Relaxed structures: Ga2AlNP2

One point defect at a time was put into Ga2AlNP2: P vacancy (site 3 of 4); P interstitial; Ga interstitial. The perfect cell has 36 atoms. Its lattice was held, and the atoms relaxed.

Ga2AlNP2 (Cm), relaxed in PBEsol:
{"group": "Cm", "cell": {"a": 12.284, "b": 3.619, "c": 10.165, "beta": 115.03}, "sites": [["Al", "2a", 0.2797, 0.5, 0.8703], ["Al", "2a", 0.4288, 0, 0.1096], ["Ga", "2a", 0.077, 0.5, 0.8842], ["Ga", "2a", 0.0884, 0, 0.4857], ["Ga", "2a", 0.2261, 0, 0.1325], ["Ga", "2a", 0.4073, 0.5, 0.5145], ["N", "2a", 0.0513, 0, 0.9781], ["N", "2a", 0.4454, 0.5, 0.0245], ["P", "2a", 0.0894, 0.5, 0.3442], ["P", "2a", 0.2424, 0.5, 0.2881], ["P", "2a", 0.2558, 0, 0.7124], ["P", "2a", 0.4085, 0, 0.6559]]}

A neutral P vacancy (site 3 of 4) in Ga2AlNP2 (Cm), 36-atom cell, relaxed in PBEsol:
35
Lattice="-6.1415 -5.4286 -0.0692 -6.1415 5.4286 -0.0692 4.4042 0 -9.161" pbc="T T T"
N -2.45 -1.756 -9.007
N -2.45 1.756 -9.007
N 3.682 0 -8.945
Al -3.032 -3.641 -8.26
Al -3.032 3.641 -8.26
Al -2.884 0 -8.113
Ga 0.486 -1.651 -8.008
Ga -5.571 0 -7.967
Ga 0.486 1.651 -8.008
P -6.152 -1.908 -6.615
P -6.152 1.908 -6.615
P -2.144 -3.565 -6.076
P -2.144 3.565 -6.076
P -1.404 0 -6.019
Ga -9.078 0 -4.984
Ga -2.677 -1.639 -4.832
Ga -2.677 1.639 -4.832
Ga 0.749 0 -4.697
Ga -5.064 -1.782 -4.532
Ga -5.064 1.782 -4.532
P -5.643 -3.642 -3.251
P -5.85 0 -3.279
P -5.643 3.642 -3.251
P -8 0 -2.814
P -1.631 -1.843 -2.681
P -1.631 1.843 -2.681
Al -8.218 -1.783 -1.281
Al -2.057 0 -1.275
Al -8.218 1.783 -1.281
Ga -4.669 0 -1.203
Ga -4.632 -3.64 -1.064
Ga -4.632 3.64 -1.064
N -5.388 -1.775 -0.265
N -11.491 0 -0.287
N -5.388 1.775 -0.265

A neutral P interstitial in Ga2AlNP2 (Cm), 36-atom cell, relaxed in PBEsol:
37
Lattice="-6.1415 -5.4286 -0.0692 -6.1415 5.4286 -0.0692 4.4042 0 -9.161" pbc="T T T"
P -1.276 -1.564 -9.182
N -2.51 1.98 -9.106
N -2.814 -1.013 -9.043
N 3.654 -0.222 -9.035
Al -2.904 -3.885 -8.39
Al -3.037 3.614 -8.224
Al -3.279 0.482 -8.098
Ga 0.601 1.82 -8.014
Ga -5.75 0.012 -7.926
Ga 0.625 -1.788 -7.684
P -6.107 -1.852 -6.584
P -6.266 1.803 -6.551
P 0.026 0.095 -6.497
P -2.245 -3.524 -6.124
P -2.106 0.175 -6.057
P -2.098 3.639 -6.064
Ga -2.795 -1.672 -4.88
Ga -8.916 0.057 -4.916
Ga -2.72 1.902 -4.651
Ga -5.09 -1.853 -4.5
Ga -5.094 1.764 -4.548
Ga 1.034 -0.057 -4.436
P -5.745 -0.04 -3.26
P -5.657 -3.679 -3.229
P -5.741 3.552 -3.241
P -1.744 -1.762 -2.801
P -7.858 0.064 -2.848
P -1.609 1.944 -2.594
Al -8.255 1.861 -1.415
Al -8.332 -1.646 -1.267
Al -2.077 0.021 -1.339
Ga -4.598 0.238 -1.237
Ga -4.586 -4.133 -1.149
Ga -4.681 3.495 -1.131
N -5.939 -3.137 -0.251
N -11.533 -0.335 -0.288
N -5.408 1.834 -0.256

A neutral Ga interstitial in Ga2AlNP2 (Cm), 36-atom cell, relaxed in PBEsol:
37
Lattice="-6.1415 -5.4286 -0.0692 -6.1415 5.4286 -0.0692 4.4042 0 -9.161" pbc="T T T"
N -2.511 1.806 -9.039
N 3.62 -0.212 -8.946
Al -3.076 0.078 -8.236
Al -2.98 3.499 -8.21
Al -3.164 -3.991 -8.148
Ga -5.637 0.016 -7.961
Ga 0.442 1.814 -7.922
Ga 0.698 -1.853 -7.799
P -0.057 -0.011 -6.556
P -6.247 1.81 -6.595
P -6.083 -1.808 -6.537
P -2.166 -0.111 -6.077
P -2.219 -3.702 -6.015
P -2.074 3.525 -6.05
Ga -8.913 -0.121 -4.833
Ga -2.785 1.704 -4.803
Ga -2.781 -1.868 -4.735
Ga 1.016 0.005 -4.474
Ga -5.153 1.821 -4.523
Ga -5.092 -1.73 -4.44
P -5.642 -3.597 -3.23
P -5.75 3.647 -3.195
P -5.829 0.035 -3.141
P -1.637 1.702 -2.791
P -7.968 -0.104 -2.715
P -1.755 -1.94 -2.648
Ga -4.308 1.193 -1.635
Al -8.168 -2.013 -1.308
Al -2.047 -0.058 -1.304
Al -8.4 1.706 -1.243
Ga -4.618 3.809 -1.084
Ga -4.931 -3.704 -0.928
Ga -4.911 -1.068 -0.68
N -11.572 -0.051 -0.238
N -5.428 2.08 -0.176
N -6.731 -2.805 -0.141
N -6.778 -1.313 -0.136
